Relaxed structures: YHfNi

In YHfNi, every Y atom was replaced by Sc or La. Each began in the structure of YHfNi, and the atoms and the lattice relaxed within its symmetry.

YHfNi (P4/nmm), relaxed in r2SCAN+rVV10 (our DFT code):
{"group": "P4/nmm", "origin": 2, "cell": {"a": 4.476, "c": 6.363}, "sites": [["Hf", "2a", 0.25, 0.75, 0], ["Ni", "2c", 0.25, 0.25, 0.1961], ["Y", "2c", 0.25, 0.25, 0.6175]]}

YHfNi (P4/nmm), relaxed in r2SCAN-L (VASP):
{"group": "P4/nmm", "origin": 2, "cell": {"a": 4.486, "c": 6.418}, "sites": [["Hf", "2a", 0.25, 0.75, 0], ["Ni", "2c", 0.25, 0.25, 0.1981], ["Y", "2c", 0.25, 0.25, 0.6188]]}

YHfNi (P4/nmm), relaxed in HSE06 (our DFT code):
{"group": "P4/nmm", "origin": 2, "cell": {"a": 4.506, "c": 6.406}, "sites": [["Hf", "2a", 0.25, 0.75, 0], ["Ni", "2c", 0.25, 0.25, 0.194], ["Y", "2c", 0.25, 0.25, 0.6156]]}

ScHfNi (P4/nmm), unstable to distortion according to a learned potential, relaxed in PBEsol (our DFT code):
{"group": "P4/nmm", "origin": 2, "cell": {"a": 4.337, "c": 6.108}, "sites": [["Hf", "2a", 0.25, 0.75, 0], ["Ni", "2c", 0.25, 0.25, 0.2166], ["Sc", "2c", 0.25, 0.25, 0.6179]]}

ScHfNi (P4/nmm), unstable to distortion according to a learned potential, relaxed in r2SCAN+rVV10 (our DFT code):
{"group": "P4/nmm", "origin": 2, "cell": {"a": 4.359, "c": 6.124}, "sites": [["Hf", "2a", 0.25, 0.75, 0], ["Ni", "2c", 0.25, 0.25, 0.215], ["Sc", "2c", 0.25, 0.25, 0.6161]]}

ScHfNi (P4/nmm), unstable to distortion according to a learned potential, relaxed in r2SCAN-L (VASP):
{"group": "P4/nmm", "origin": 2, "cell": {"a": 4.371, "c": 6.167}, "sites": [["Hf", "2a", 0.25, 0.75, 0], ["Ni", "2c", 0.25, 0.25, 0.2173], ["Sc", "2c", 0.25, 0.25, 0.6181]]}

ScHfNi (P4/nmm), unstable to distortion according to a learned potential, relaxed in HSE06 (our DFT code):
{"group": "P4/nmm", "origin": 2, "cell": {"a": 4.393, "c": 6.146}, "sites": [["Hf", "2a", 0.25, 0.75, 0], ["Ni", "2c", 0.25, 0.25, 0.2125], ["Sc", "2c", 0.25, 0.25, 0.6149]]}

LaHfNi (P4/nmm), relaxed in PBEsol (our DFT code):
{"group": "P4/nmm", "origin": 2, "cell": {"a": 4.507, "c": 6.511}, "sites": [["Hf", "2a", 0.25, 0.75, 0], ["La", "2c", 0.25, 0.25, 0.6096], ["Ni", "2c", 0.25, 0.25, 0.1901]]}

LaHfNi (P4/nmm), relaxed in r2SCAN+rVV10 (our DFT code):
{"group": "P4/nmm", "origin": 2, "cell": {"a": 4.544, "c": 6.518}, "sites": [["Hf", "2a", 0.25, 0.75, 0], ["La", "2c", 0.25, 0.25, 0.6072], ["Ni", "2c", 0.25, 0.25, 0.1883]]}

LaHfNi (P4/nmm), relaxed in r2SCAN-L (VASP):
{"group": "P4/nmm", "origin": 2, "cell": {"a": 4.566, "c": 6.589}, "sites": [["Hf", "2a", 0.25, 0.75, 0], ["La", "2c", 0.25, 0.25, 0.6091], ["Ni", "2c", 0.25, 0.25, 0.1877]]}

LaHfNi (P4/nmm), relaxed in HSE06 (our DFT code):
{"group": "P4/nmm", "origin": 2, "cell": {"a": 4.576, "c": 6.585}, "sites": [["Hf", "2a", 0.25, 0.75, 0], ["La", "2c", 0.25, 0.25, 0.6064], ["Ni", "2c", 0.25, 0.25, 0.185]]}

ScHfNi (P4/nmm), held on the lattice of YHfNi, relaxed in r2SCAN (our DFT code):
{"group": "P4/nmm", "origin": 2, "cell": {"a": 4.494, "c": 6.386}, "sites": [["Hf", "2a", 0.25, 0.75, 0], ["Ni", "2c", 0.25, 0.25, 0.2075], ["Sc", "2c", 0.25, 0.25, 0.6146]]}

ScHfNi (P4/nmm), held on the lattice of YHfNi, relaxed in PBEsol (our DFT code):
{"group": "P4/nmm", "origin": 2, "cell": {"a": 4.447, "c": 6.34}, "sites": [["Hf", "2a", 0.25, 0.75, 0], ["Ni", "2c", 0.25, 0.25, 0.2098], ["Sc", "2c", 0.25, 0.25, 0.6165]]}

ScHfNi (P4/nmm), held on the lattice of YHfNi, relaxed in r2SCAN+rVV10 (our DFT code):
{"group": "P4/nmm", "origin": 2, "cell": {"a": 4.476, "c": 6.363}, "sites": [["Hf", "2a", 0.25, 0.75, 0], ["Ni", "2c", 0.25, 0.25, 0.2083], ["Sc", "2c", 0.25, 0.25, 0.6148]]}

ScHfNi (P4/nmm), held on the lattice of YHfNi, relaxed in r2SCAN-L (VASP):
{"group": "P4/nmm", "origin": 2, "cell": {"a": 4.486, "c": 6.418}, "sites": [["Hf", "2a", 0.25, 0.75, 0], ["Ni", "2c", 0.25, 0.25, 0.2111], ["Sc", "2c", 0.25, 0.25, 0.6175]]}

ScHfNi (P4/nmm), held on the lattice of YHfNi, relaxed in HSE06 (our DFT code):
{"group": "P4/nmm", "origin": 2, "cell": {"a": 4.506, "c": 6.406}, "sites": [["Hf", "2a", 0.25, 0.75, 0], ["Ni", "2c", 0.25, 0.25, 0.2065], ["Sc", "2c", 0.25, 0.25, 0.6143]]}
